Relaxed structures from a DFT study of ZnO (P63mc) with Hf on 2.78% of the Zn sites (1.2×10²¹ cm⁻³); periodic array of neutral dopants, at the undoped r2SCAN lattice

They can include metastable forms, forms that only their symmetry keeps from distorting, and reference structures, such as a clean host or a free molecule. Many lattices were held, and may come from another functional.

A doped cell (1 Hf, 36 O and 35 Zn atoms), relaxed in r2SCAN on the undoped crystal's lattice:
72
Lattice="9.7064 0 0 4.8532 8.406 0 0 0 10.4233" pbc="T T T"
Zn 6.411 1.927 0.025
Zn 9.769 1.926 0.025
Zn 4.875 4.587 0.025
Zn 11.304 4.586 0.024
Zn 8.09 4.669 0.015
Zn 6.554 7.494 0.024
Zn 9.625 7.495 0.025
O 12.942 7.471 1.892
O 3.236 1.868 1.952
O 6.482 1.857 1.979
O 9.697 1.856 1.979
O 4.849 4.684 1.979
O 8.089 4.67 1.978
O 11.329 4.683 1.979
O 6.456 7.469 1.978
O 9.721 7.468 1.979
Zn 1.631 0.941 2.609
Zn 4.842 0.94 2.609
Zn 3.236 3.722 2.61
Zn 6.475 3.738 2.614
Zn 9.703 3.737 2.614
Zn 8.089 6.534 2.614
Zn 8.089 0.988 2.685
Zn 4.901 6.51 2.684
Zn 11.276 6.51 2.684
O 1.621 0.935 4.575
O 4.851 0.935 4.575
O 8.09 0.911 4.63
O 3.237 3.732 4.575
O 6.472 3.735 4.579
O 9.708 3.736 4.579
O 4.835 6.549 4.63
O 8.089 6.538 4.579
O 11.344 6.549 4.629
Zn 3.236 1.867 5.205
Zn 6.453 1.874 5.201
Zn 9.725 1.874 5.201
Zn 4.851 4.651 5.202
Zn 8.09 4.67 5.198
Zn 11.329 4.65 5.202
Zn 6.486 7.485 5.202
Zn 9.693 7.484 5.202
Zn 12.943 7.471 5.305
O 3.236 1.867 7.182
O 6.457 1.874 7.184
O 9.722 1.874 7.184
O 4.852 4.653 7.184
O 8.089 4.67 7.174
O 11.327 4.653 7.185
O 6.484 7.481 7.185
O 9.694 7.482 7.185
O 12.943 7.472 7.353
Zn 8.09 1.003 7.721
Zn 4.914 6.502 7.721
Zn 11.265 6.503 7.721
Zn 1.629 0.94 7.803
Zn 4.843 0.94 7.803
Zn 3.236 3.723 7.803
Zn 6.481 3.741 7.792
Zn 9.698 3.741 7.792
Zn 8.089 6.527 7.792
O 1.605 0.926 9.787
O 4.867 0.926 9.788
O 8.09 0.944 9.799
O 6.486 3.743 9.775
O 9.693 3.743 9.774
O 3.237 3.75 9.788
O 4.863 6.532 9.798
O 8.09 6.521 9.774
O 11.316 6.532 9.799
Zn 3.236 1.867 10.405
Hf 12.943 7.471 10.352
